Relaxed structures: CsNiBr3

Films of CsNiBr3 with (11-20) faces were cut to different thicknesses. Each has the bulk's composition, and bare surfaces. The in-plane lattice was held at the bulk's, and all atoms relaxed.

CsNiBr3 (P63/mmc), spin-polarized, relaxed in HSE06:
{"group": "P6_3/mmc", "cell": {"a": 7.667, "c": 6.339}, "sites": [["Br", "6h", 0.1525, 0.305, 0.25], ["Cs", "2d", "1/3", "2/3", 0.75], ["Ni", "2a", 0, 0, 0]]}

CsNiBr3 (P63/mmc), spin-polarized, relaxed in PBEsol:
{"group": "P6_3/mmc", "cell": {"a": 7.416, "c": 6.155}, "sites": [["Br", "6h", 0.1549, 0.3098, 0.25], ["Cs", "2d", "1/3", "2/3", 0.75], ["Ni", "2a", 0, 0, 0]]}

The (11-20) surface of CsNiBr3 (P63/mmc), 7.4 Å film, spin-polarized, relaxed in HSE06:
20
Lattice="6.3391 0 0 0 13.283 0 0 0 20.1537" pbc="T T F"
Br 1.585 5.647 6.603
Br 4.754 7.636 6.603
Br 4.754 4.58 8.273
Ni 0 6.642 8.262
Ni 3.17 6.642 8.262
Br 1.585 8.703 8.273
Cs 1.585 2.514 8.354
Cs 4.754 10.769 8.354
Br 4.754 0.949 10.007
Br 1.585 12.334 10.007
Br 1.585 5.692 10.146
Br 4.754 7.591 10.146
Cs 4.754 4.128 11.8
Cs 1.585 9.155 11.8
Ni 0 0 11.892
Ni 3.17 0 11.892
Br 1.585 2.062 11.881
Br 4.754 11.221 11.881
Br 4.754 0.994 13.551
Br 1.585 12.289 13.551

The (11-20) surface of CsNiBr3 (P63/mmc), 7.4 Å film, spin-polarized, relaxed in PBEsol:
20
Lattice="6.1552 0 0 0 12.8452 0 0 0 20.1537" pbc="T T F"
Br 1.539 5.462 6.656
Br 4.616 7.383 6.656
Br 4.616 4.41 8.285
Ni 0 6.423 8.303
Ni 3.078 6.423 8.303
Br 1.539 8.435 8.285
Cs 1.539 2.398 8.404
Cs 4.616 10.447 8.404
Br 4.616 0.942 10.003
Br 1.539 11.903 10.003
Br 1.539 5.481 10.151
Br 4.616 7.365 10.151
Cs 4.616 4.025 11.75
Cs 1.539 8.821 11.75
Ni 0 0 11.85
Ni 3.078 0 11.85
Br 1.539 2.012 11.868
Br 4.616 10.833 11.868
Br 4.616 0.961 13.498
Br 1.539 11.884 13.498

The (11-20) surface of CsNiBr3 (P63/mmc), 7.4 Å film, spin-polarized, relaxed in r2SCAN:
20
Lattice="6.2691 0 0 0 13.1194 0 0 0 20.1537" pbc="T T F"
Br 1.567 5.573 6.587
Br 4.702 7.547 6.587
Br 4.702 4.503 8.258
Ni 0 6.56 8.251
Ni 3.135 6.56 8.251
Br 1.567 8.616 8.258
Cs 1.567 2.445 8.359
Cs 4.702 10.675 8.359
Br 4.702 0.96 10.017
Br 1.567 12.16 10.017
Br 1.567 5.6 10.137
Br 4.702 7.52 10.137
Cs 4.702 4.115 11.794
Cs 1.567 9.004 11.794
Ni 0 0 11.902
Ni 3.135 0 11.902
Br 1.567 2.056 11.895
Br 4.702 11.063 11.895
Br 4.702 0.987 13.567
Br 1.567 12.133 13.567

The (11-20) surface of CsNiBr3 (P63/mmc), 11.1 Å film, spin-polarized, relaxed in HSE06:
30
Lattice="6.3391 0 0 0 13.283 0 0 0 23.8616" pbc="T T F"
Br 1.585 5.657 6.414
Br 4.754 7.626 6.414
Ni 0 6.642 8.083
Ni 3.17 6.642 8.083
Br 4.754 4.557 8.152
Br 1.585 8.726 8.152
Cs 1.585 2.588 8.288
Cs 4.754 10.695 8.288
Br 1.585 5.681 9.926
Br 4.754 7.602 9.926
Br 4.754 0.989 10.157
Br 1.585 12.294 10.157
Ni 0 0 11.931
Ni 3.17 0 11.931
Br 1.585 2.023 11.931
Cs 4.754 4.499 11.931
Cs 1.585 8.784 11.931
Br 4.754 11.26 11.931
Br 4.754 0.989 13.705
Br 1.585 12.294 13.705
Br 1.585 5.681 13.935
Br 4.754 7.602 13.935
Cs 1.585 2.588 15.574
Cs 4.754 10.695 15.574
Br 4.754 4.557 15.71
Br 1.585 8.726 15.71
Ni 0 6.642 15.779
Ni 3.17 6.642 15.779
Br 1.585 5.657 17.448
Br 4.754 7.626 17.448

The (11-20) surface of CsNiBr3 (P63/mmc), 11.1 Å film, spin-polarized, relaxed in PBEsol:
30
Lattice="6.1552 0 0 0 12.8452 0 0 0 23.8616" pbc="T T F"
Br 1.539 5.47 6.55
Br 4.616 7.375 6.55
Br 4.616 4.391 8.246
Ni 0 6.423 8.209
Ni 3.078 6.423 8.209
Br 1.539 8.455 8.246
Cs 1.539 2.462 8.381
Cs 4.616 10.383 8.381
Br 1.539 5.472 10.015
Br 4.616 7.373 10.015
Br 4.616 0.972 10.187
Br 1.539 11.873 10.187
Ni 0 0 11.931
Ni 3.078 0 11.931
Br 1.539 1.985 11.931
Cs 4.616 4.334 11.931
Cs 1.539 8.511 11.931
Br 4.616 10.86 11.931
Br 4.616 0.972 13.675
Br 1.539 11.873 13.675
Br 1.539 5.472 13.847
Br 4.616 7.373 13.847
Cs 1.539 2.462 15.481
Cs 4.616 10.383 15.481
Br 4.616 4.391 15.615
Br 1.539 8.455 15.615
Ni 0 6.423 15.653
Ni 3.078 6.423 15.653
Br 1.539 5.47 17.312
Br 4.616 7.375 17.312

The (11-20) surface of CsNiBr3 (P63/mmc), 11.1 Å film, spin-polarized, relaxed in r2SCAN:
30
Lattice="6.2691 0 0 0 13.1194 0 0 0 23.8616" pbc="T T F"
Br 1.567 5.583 6.442
Br 4.702 7.537 6.442
Ni 0 6.56 8.118
Ni 3.135 6.56 8.118
Br 4.702 4.48 8.176
Br 1.567 8.64 8.176
Cs 1.567 2.508 8.304
Cs 4.702 10.612 8.304
Br 1.567 5.591 9.96
Br 4.702 7.528 9.96
Br 4.702 0.994 10.156
Br 1.567 12.125 10.156
Ni 0 0 11.931
Ni 3.135 0 11.931
Br 1.567 2.021 11.931
Cs 4.702 4.434 11.931
Cs 1.567 8.685 11.931
Br 4.702 11.098 11.931
Br 4.702 0.994 13.706
Br 1.567 12.125 13.706
Br 1.567 5.591 13.901
Br 4.702 7.528 13.901
Cs 1.567 2.508 15.558
Cs 4.702 10.612 15.558
Br 4.702 4.48 15.686
Ni 0 6.56 15.743
Ni 3.135 6.56 15.743
Br 1.567 8.64 15.686
Br 1.567 5.583 17.42
Br 4.702 7.537 17.42

The (11-20) surface of CsNiBr3 (P63/mmc), 14.8 Å film, spin-polarized, relaxed in HSE06:
40
Lattice="6.3391 0 0 0 13.283 0 0 0 27.5695" pbc="T T F"
Br 1.585 5.659 6.408
Br 4.754 7.624 6.408
Br 4.754 4.57 8.144
Ni 0 6.642 8.079
Ni 3.17 6.642 8.079
Br 1.585 8.713 8.144
Cs 1.585 2.573 8.222
Cs 4.754 10.71 8.222
Br 1.585 5.673 9.93
Br 4.754 7.61 9.93
Br 4.754 0.978 9.978
Br 1.585 12.305 9.978
Ni 0 0 11.769
Ni 3.17 0 11.769
Br 1.585 2.026 11.812
Br 4.754 11.258 11.812
Cs 4.754 4.467 11.879
Cs 1.585 8.816 11.879
Br 4.754 1.02 13.503
Br 1.585 12.263 13.503
Br 1.585 5.621 14.066
Br 4.754 7.662 14.066
Cs 1.585 2.174 15.691
Cs 4.754 11.109 15.691
Br 4.754 4.616 15.757
Ni 0 6.642 15.801
Ni 3.17 6.642 15.801
Br 1.585 8.667 15.757
Br 4.754 0.969 17.64
Br 1.585 5.663 17.592
Br 4.754 7.62 17.592
Br 1.585 12.314 17.64
Cs 4.754 4.068 19.348
Cs 1.585 9.215 19.348
Br 1.585 2.071 19.425
Br 4.754 11.212 19.425
Ni 0 0 19.491
Ni 3.17 0 19.491
Br 4.754 0.982 21.162
Br 1.585 12.301 21.162

The (11-20) surface of CsNiBr3 (P63/mmc), 14.8 Å film, spin-polarized, relaxed in PBEsol:
40
Lattice="6.1552 0 0 0 12.8452 0 0 0 27.5695" pbc="T T F"
Br 1.539 5.472 6.592
Br 4.616 7.374 6.592
Br 4.616 4.401 8.285
Ni 0 6.423 8.251
Ni 3.078 6.423 8.251
Br 1.539 8.444 8.285
Cs 1.539 2.446 8.38
Cs 4.616 10.399 8.38
Br 4.616 0.968 10.09
Br 1.539 5.463 10.065
Br 4.616 7.382 10.065
Br 1.539 11.877 10.09
Ni 0 0 11.85
Ni 3.078 0 11.85
Br 1.539 1.989 11.892
Cs 4.616 4.308 11.927
Cs 1.539 8.537 11.927
Br 4.616 10.856 11.892
Br 4.616 0.996 13.556
Br 1.539 11.849 13.556
Br 1.539 5.427 14.014
Br 4.616 7.418 14.014
Cs 1.539 2.115 15.643
Cs 4.616 10.731 15.643
Br 4.616 4.434 15.677
Ni 0 6.423 15.72
Ni 3.078 6.423 15.72
Br 1.539 8.412 15.677
Br 4.616 0.96 17.505
Br 1.539 5.455 17.48
Br 4.616 7.39 17.48
Br 1.539 11.886 17.505
Cs 4.616 3.977 19.189
Cs 1.539 8.869 19.189
Ni 0 0 19.318
Ni 3.078 0 19.318
Br 1.539 2.022 19.285
Br 4.616 10.824 19.285
Br 4.616 0.951 20.977
Br 1.539 11.894 20.977

The (11-20) surface of CsNiBr3 (P63/mmc), 14.8 Å film, spin-polarized, relaxed in r2SCAN:
40
Lattice="6.2691 0 0 0 13.1194 0 0 0 27.5695" pbc="T T F"
Br 1.567 5.584 6.446
Br 4.702 7.536 6.446
Ni 0 6.56 8.123
Ni 3.135 6.56 8.123
Br 4.702 4.491 8.177
Br 1.567 8.628 8.177
Cs 1.567 2.494 8.263
Cs 4.702 10.625 8.263
Br 4.702 0.987 10.024
Br 1.567 5.584 9.974
Br 4.702 7.536 9.974
Br 1.567 12.132 10.024
Ni 0 0 11.816
Ni 3.135 0 11.816
Br 1.567 2.026 11.853
Cs 4.702 4.404 11.891
Cs 1.567 8.715 11.891
Br 4.702 11.093 11.853
Br 4.702 1.018 13.552
Br 1.567 12.101 13.552
Br 1.567 5.541 14.017
Br 4.702 7.578 14.017
Cs 1.567 2.155 15.679
Br 4.702 4.534 15.716
Br 1.567 8.586 15.716
Cs 4.702 10.964 15.679
Ni 0 6.56 15.754
Ni 3.135 6.56 15.754
Br 1.567 5.572 17.546
Br 4.702 7.547 17.546
Br 4.702 0.976 17.596
Br 1.567 12.143 17.596
Cs 4.702 4.065 19.307
Cs 1.567 9.054 19.307
Ni 0 0 19.447
Ni 3.135 0 19.447
Br 1.567 2.069 19.392
Br 4.702 11.051 19.392
Br 4.702 0.976 21.124
Br 1.567 12.144 21.124
